Crystal record: Mn3In2Si (Cmmm)

This crystal was modelled from Mn3Al2Ge (Cmmm) by replacing Ge by Si, then replacing Al by In.

r2SCAN: meta-GGA DFT (our DFT code), gave the structure
HSEsol: hybrid DFT (our DFT code), relaxed for itself
PBEsol: plane-wave DFT (our DFT code), relaxed for itself

Computing times, on virtual CPUs of a shared AMD EPYC server
Method | k-points | One run
r2SCAN (our DFT code) | 11×11×11 | 2 min on 2 CPUs
PBEsol (our DFT code) | 11×11×11 | 2.1 min on 1 CPU
OFR2 (VASP) | 11×11×11 | not given
r2SCAN+rVV10 (our DFT code) | 11×11×11 | 60 s on 2 CPUs
HSEsol (our DFT code) | 9×9×9 | 65 s on 16 CPUs
PBEsol+DMFT (w2dynamics) | 10×8×8 | not given
One run is the wall time to compute the 6-atom cell from scratch, at fixed geometry with those k-points, plus any analysis of its bands, orbitals and charges, which differs between methods. DMFT's k-points and times are for primitive cells, which can have fewer atoms, and one run covers its bands and all the iterations of its loop.

The cell's proportions changed by 29% as it relaxed. r2SCAN tends to overstate a metal's moments. The formation energy's elemental references include antiferromagnetic fcc Mn. HSEsol tends to make a metal's bands too wide and its moments too large, so a GGA is often nearer to measurement. HSEsol is HSE06's screened hybrid on PBEsol in place of PBE. The density of states is a broadened average over interpolated bands, and can be 20% or more from the value at the Fermi level itself. Bulk Mn3In2Si was computed with parallel spins. At its relaxed geometry under PBEsol, the lower of two antiparallel starts ends within 15 meV per magnetic atom, so the true order is left open.

data_Mn3In2Si
_symmetry_space_group_name_H-M 'Cmmm'
_symmetry_Int_Tables_number 65
_cell_length_a 4.418
_cell_length_b 13.442
_cell_length_c 3.232
_cell_angle_alpha 90
_cell_angle_beta 90
_cell_angle_gamma 90
loop_
_atom_site_label
_atom_site_fract_x
_atom_site_fract_y
_atom_site_fract_z
In1 0 0.1774 0.5
Mn1 0 0 0
Mn2 0 0.3729 0
Si1 0 0.5 0.5

Property | r2SCAN | HSEsol | PBEsol
Formation energy (eV/atom) | 0.004 | n/a | 0.096
Spin moment per atom (μB) | 1.52 | 2.04 | 1.31
Volume per atom (Å³) | 16.00 | n/a | 15.05
Bulk modulus (GPa) | 81 | n/a | 105
Density of states at E_F (states/eV per atom) | 0.38 | 0.44 | 0.69
Shear modulus (GPa) | 39 | n/a | 42

It has no band gap in r2SCAN, and the states at the Fermi level are mainly Mn d. It has none in HSEsol either. The hybrid HSE06 in our DFT code has no result, as it relaxes the crystal to another structure. The machine-learned potential MACE-MPA-0 has no result, as it relaxes the parent to another structure. Dynamical mean-field theory (PBEsol+DMFT in w2dynamics; U = 6 eV and J = 0.76 eV on Mn d) describes the paramagnet at 600 K. Such results depend on U and J. The paramagnet is a bad metal, in which d electrons of Mn scatter too strongly to form quasiparticles, so it has no mass enhancement. It has unscreened d moments of up to 3.3 μB.

At 0 K, PBEsol finds no imaginary vibration at the zone centre.